Relaxed structures: Hf3RhCu2Al3

In Hf3RhCu2Al3, one Al atom in 9 was replaced by Zn or Ga. All runs used one cell of 27 atoms, in which the atoms and the lattice relaxed.

Zn substituting for Al in Hf3RhCu2Al3 (P31m), 1 in 9, relaxed in r2SCAN:
27
Lattice="3.2339 -5.6013 -4.0615 -6.4614 0.0036 -4.0614 3.2275 5.5975 -4.0614" pbc="T T T"
Al -0.796 1.378 -10.162
Al -0.791 -1.387 -10.147
Al 1.597 -0.008 -10.147
Hf -1.878 -3.251 -8.127
Hf 1.364 -2.363 -8.108
Hf -2.723 0.004 -8.118
Rh -0.003 0.004 -8.124
Hf 3.754 0.001 -8.127
Hf 1.358 2.361 -8.118
Hf -1.868 3.235 -8.116
Rh -3.214 5.567 -8.103
Cu -0.023 -3.725 -6.096
Cu -3.233 -1.865 -6.093
Cu 3.237 -1.842 -6.096
Al -0.8 -1.375 -6.101
Al 1.591 0.005 -6.101
Al -0.797 1.38 -6.083
Cu -3.23 1.864 -6.085
Cu 3.232 1.867 -6.093
Cu 0.001 3.73 -6.085
Hf 1.364 -2.362 -4.083
Hf -2.714 0.002 -4.062
Rh 0.02 -0.035 -4.08
Hf 1.356 2.351 -4.062
Al -0.798 -1.351 -2.03
Al 1.569 0.015 -2.03
Zn -0.808 1.399 -2.034

Zn substituting for Al in Hf3RhCu2Al3 (P31m), 1 in 9, relaxed in PBEsol:
27
Lattice="3.2209 -5.5787 -4.0349 -6.4373 0.0024 -4.0346 3.2166 5.5761 -4.0346" pbc="T T T"
Al -0.79 -1.387 -10.079
Al 1.596 -0.009 -10.079
Al -0.796 1.378 -10.094
Hf -1.874 -3.238 -8.076
Hf 1.361 -2.357 -8.052
Hf -2.715 0.005 -8.065
Rh -0.003 0.005 -8.07
Hf 3.742 0.004 -8.076
Hf 1.353 2.354 -8.065
Hf -1.86 3.221 -8.063
Rh -3.202 5.546 -8.048
Cu -0.022 -3.712 -6.057
Cu -3.223 -1.857 -6.054
Cu 3.225 -1.837 -6.057
Al -0.802 -1.375 -6.062
Al 1.592 0.007 -6.062
Cu 3.22 1.863 -6.054
Al -0.796 1.379 -6.042
Cu -3.217 1.856 -6.044
Cu 0.001 3.714 -6.044
Hf 1.36 -2.356 -4.06
Rh 0.021 -0.036 -4.053
Hf -2.704 0.002 -4.032
Hf 1.35 2.343 -4.032
Al -0.799 -1.35 -2.017
Al 1.568 0.017 -2.017
Zn -0.806 1.396 -2.021

Zn substituting for Al in Hf3RhCu2Al3 (P31m), 1 in 9, relaxed in HSE06:
27
Lattice="3.2284 -5.5918 -4.1233 -6.4493 0.0046 -4.1235 3.2207 5.5875 -4.1235" pbc="T T T"
Al -0.786 -1.375 -10.303
Al 1.584 -0.007 -10.303
Al -0.788 1.365 -10.318
Rh -0.003 0.005 -8.25
Hf -1.877 -3.252 -8.247
Hf 1.352 -2.342 -8.24
Hf -2.704 0.004 -8.237
Hf 3.755 0 -8.247
Hf 1.349 2.344 -8.237
Hf -1.87 3.238 -8.239
Rh -3.206 5.552 -8.223
Cu -0.024 -3.714 -6.19
Cu -3.225 -1.863 -6.186
Cu 3.228 -1.836 -6.19
Al -0.791 -1.361 -6.192
Al 1.574 0.005 -6.192
Al -0.791 1.37 -6.175
Cu -3.227 1.862 -6.18
Cu 3.226 1.862 -6.186
Cu 0.001 3.726 -6.18
Hf 1.354 -2.345 -4.136
Hf -2.7 0.002 -4.13
Rh 0.021 -0.037 -4.145
Hf 1.348 2.339 -4.13
Al -0.791 -1.338 -2.061
Al 1.554 0.016 -2.061
Zn -0.796 1.379 -2.064

Ga substituting for Al in Hf3RhCu2Al3 (P31m), 1 in 9, relaxed in r2SCAN:
27
Lattice="3.2406 -5.6128 -4.0418 -6.4784 0.0015 -4.0417 3.2379 5.6112 -4.0417" pbc="T T T"
Al -0.792 -1.386 -10.106
Al 1.596 -0.007 -10.106
Al -0.799 1.383 -10.104
Hf -1.877 -3.254 -8.09
Hf 1.366 -2.367 -8.074
Hf -2.728 0 -8.079
Rh 0 -0.001 -8.084
Hf 3.756 -0.002 -8.09
Hf 1.364 2.363 -8.079
Hf -1.875 3.248 -8.079
Rh -3.233 5.6 -8.081
Ga 2.42 -4.192 -6.067
Cu -0.02 -3.74 -6.066
Cu -3.24 -1.872 -6.064
Cu 3.249 -1.852 -6.066
Al -0.799 -1.383 -6.064
Al 1.597 0.001 -6.064
Al -0.799 1.383 -6.062
Cu -3.239 1.869 -6.057
Cu 3.241 1.87 -6.064
Cu 0.001 3.739 -6.057
Hf 1.367 -2.367 -4.053
Hf -2.724 -0.001 -4.037
Rh 0.01 -0.018 -4.046
Hf 1.363 2.359 -4.037
Al -0.799 -1.379 -2.021
Al 1.594 0.003 -2.021

Ga substituting for Al in Hf3RhCu2Al3 (P31m), 1 in 9, relaxed in PBEsol:
27
Lattice="3.2274 -5.5901 -4.0172 -6.4534 0.0007 -4.017 3.226 5.5892 -4.017" pbc="T T T"
Al -0.791 -1.385 -10.044
Al 1.595 -0.007 -10.044
Al -0.799 1.383 -10.042
Hf -1.871 -3.241 -8.043
Hf 1.362 -2.359 -8.024
Hf -2.718 0 -8.03
Rh 0 -0.001 -8.034
Hf 3.742 0 -8.043
Hf 1.359 2.354 -8.03
Hf -1.868 3.235 -8.03
Rh -3.222 5.58 -8.032
Ga 2.408 -4.172 -6.03
Cu -0.02 -3.726 -6.029
Cu -3.228 -1.864 -6.027
Cu 3.237 -1.846 -6.029
Al -0.799 -1.383 -6.027
Al 1.597 0.001 -6.027
Al -0.798 1.382 -6.025
Cu -3.226 1.861 -6.02
Cu 3.229 1.863 -6.027
Cu 0.001 3.724 -6.02
Hf 1.362 -2.359 -4.03
Hf -2.713 -0.001 -4.01
Rh 0.009 -0.016 -4.02
Hf 1.357 2.349 -4.01
Al -0.8 -1.378 -2.008
Al 1.593 0.004 -2.008

Ga substituting for Al in Hf3RhCu2Al3 (P31m), 1 in 9, relaxed in HSE06:
27
Lattice="3.2322 -5.5983 -4.105 -6.4627 0.001 -4.105 3.2305 5.5974 -4.105" pbc="T T T"
Al -0.785 -1.371 -10.262
Al 1.58 -0.006 -10.262
Al -0.79 1.369 -10.262
Hf -1.881 -3.257 -8.217
Hf 1.356 -2.348 -8.197
Hf -2.708 0.001 -8.205
Rh 0 0 -8.211
Hf 3.761 0 -8.217
Hf 1.354 2.346 -8.205
Hf -1.876 3.249 -8.205
Rh -3.223 5.582 -8.203
Cu -0.02 -3.73 -6.162
Cu -3.234 -1.867 -6.161
Cu 3.24 -1.847 -6.162
Al -0.793 -1.368 -6.159
Al 1.581 0.002 -6.159
Al -0.791 1.369 -6.155
Cu -3.23 1.864 -6.153
Cu 3.234 1.867 -6.161
Cu 0 3.729 -6.153
Hf 1.356 -2.349 -4.119
Hf -2.705 0 -4.099
Rh 0.012 -0.021 -4.112
Hf 1.352 2.343 -4.099
Al -0.793 -1.363 -2.052
Al 1.577 0.005 -2.052
Ga -0.808 1.399 -2.056
